Computed properties of Ru8SiGe3 (Pm)

This crystal was derived from Ru2Si (Pnma) by replacing 75% of the Si by Ge in an ordered pattern.

How was it computed?
The geometry is from r2SCAN (VASP, 500 eV cutoff) under symmetry constraints. Values from the machine-learned potential PET-OMat-S and BEEF-vdW (VASP) follow a separate relaxation.

Computing times, on virtual CPUs of a shared Intel Xeon server
Method | k-points | One run
r2SCAN (VASP) | 6×8×5 | 4 min on 12 CPUs
BEEF-vdW (VASP) | 6×8×5 | 3 min on 12 CPUs
PET-OMat-S | n/a | under 1 s on 1 CPU
One run is the wall time to compute the 12-atom cell from scratch, at fixed geometry with those k-points, plus any analysis of its bands, orbitals and charges, which differs between methods.

BEEF-vdW is a GGA with nonlocal correlation for dispersion forces, fitted with surface chemistry in mind. The density of states is a broadened average over interpolated bands, and can be 20% or more from the value at the Fermi level itself.

Where are the atoms?
The crystal is monoclinic (Pm). Its primitive cell in fractional coordinates:
a, b, c = 5.338, 4.079, 7.492 Å; α, β, γ = 90°, 90.19°, 90°
Ge 0.6984 0.25 0.4024
Ge 0.3014 0.75 0.5982
Ge 0.8002 0.75 0.9014
Si 0.2013 0.25 0.0977
Ru 0.514 0.25 0.7166
Ru 0.4854 0.75 0.2826
Ru 0.9891 0.75 0.2128
Ru 0.0161 0.25 0.7881
Ru 0.6632 0.25 0.0651
Ru 0.33 0.75 0.9405
Ru 0.8351 0.75 0.565
Ru 0.1659 0.25 0.4295

What does the calculation predict?
Method | Formation energy (eV/atom) | Volume per atom (Å³) | Bulk modulus (GPa) | Density of states within 0.4 eV of E_F (states/eV per atom)
r2SCAN | −0.164 | 13.60 | n/a | 0.80
PET-OMat-S | −0.147 | 13.83 | 235 | n/a
BEEF-vdW | −0.164 | 13.97 | n/a | 0.92

It has no band gap in r2SCAN, and the states at the Fermi level are mainly Ru d.

What is known of its stability?
At 0 K, PET-OMat-S finds no imaginary vibration in a supercell of 48 atoms. Its r2SCAN energy of mixing from Ru2Si and Ru2Ge in the Pnma structure is +4 meV/atom.